Relaxed structures: NbW

Films of NbW with (010) faces were cut to different thicknesses. Each has the bulk's composition, and bare surfaces. Indices refer to the conventional cell of the ordered crystal (Cmme). On the cubic axes of the simpler crystal in which Nb and W aren't told apart, (010) is of the type {110}. The in-plane lattice was held at the bulk's, and all atoms relaxed.

The (010) surface of NbW (Cmme), 9.2 Å film, relaxed in PBE (GPAW):
16
Lattice="9.2008 0 0 0 3.2258 0 0 0 19.8629" pbc="T T F"
Nb 5.863 0 6.491
Nb 3.338 1.613 6.491
W 1.083 0 6.612
W 8.117 1.613 6.612
Nb 3.41 0 8.755
W 8.084 0 8.792
W 1.117 1.613 8.792
Nb 5.79 1.613 8.755
W 1.117 0 11.071
Nb 5.79 0 11.108
Nb 3.41 1.613 11.108
W 8.084 1.613 11.071
W 8.117 0 13.25
W 1.083 1.613 13.25
Nb 3.338 0 13.372
Nb 5.863 1.613 13.372
